Magnetic moments of HoCr2SiC (Cmcm)

The starting structure is that of TbFe2SiC (Cmcm), with Tb replaced by Ho, and Fe replaced by Cr.

VASP relaxed the atoms and the lattice in PBE, with PBE PAW potentials (C, Si, Cr_pv, Ho_3), a 520 eV cutoff, Gaussian smearing of 0.1 eV and 8×8×4 k-points along the computed cell's own vectors. The spins are collinear and spin–orbit coupling is left out, so no moment has an orbital part. An atom's moment is the part within a sphere round it, so the atoms' moments needn't add up to the cell's.

Computing times, on virtual CPUs of a shared server
Method | k-points | Work | Runs | Total CPU time
PBE (VASP) | 8×8×4 | 1 cell of 10 atoms, relaxed | 6 | 3 h
A total includes any relaxation, mostly from another method's geometry, and further runs for band edges, spin states, other properties or references, whose cells and meshes can differ.

The 4f electrons of Ho are frozen in the core, as in Ho³⁺, so no computed moment includes theirs. By Hund's rules the free ion has 10 μB, from spin and orbit together, and a crystal's field can lower that. The PBE formation energy is against the pure elements, each relaxed by the same method, and has no fitted corrections. In a test on known compounds, such values lay typically 0.05 eV per atom from measured enthalpies, and over 0.18 in one case of ten. It doesn't show whether the crystal is stable against other compounds.

The crystal is orthorhombic, Cmcm (No. 63), with a = 3.656 Å, b = 10.518 Å, c = 7.236 Å. These and the sites are of the conventional cell, and the computed one has 10 atoms.

Element | Site | Position | Spin moment in PBE, without the 4f electrons of Ho (μB)
C | 4a | 0, 0, 0 | 0.00
Si | 4c | 0, 0.7402, 1/4 | 0.00
Cr | 8f | 0, 0.1742, 0.0583 | 0.00
Ho | 4c | 0, 0.4627, 1/4 | 0.00

Property | Method and value
Net spin moment of the 10-atom cell, without the 4f electrons of Ho | PBE gives 0.00 μB
Formation energy | PBE gives −0.407 eV/atom
Volume | PBE gives 13.91 Å³ per atom

In PBE the state given has no atom with a moment of 0.1 μB or more, and no gap or one of under 0.1 eV. Its spins started with sizes of 3 μB on Cr. The crystal was first relaxed from a start with parallel spins, and two other patterns of signs were then tried at that geometry. Both ended with much the same moments as the first. An order that wasn't tried may lie lower. The relaxation kept the symmetry of the atoms and their starting spins. Any distortions of under 0.02 Å were then averaged out.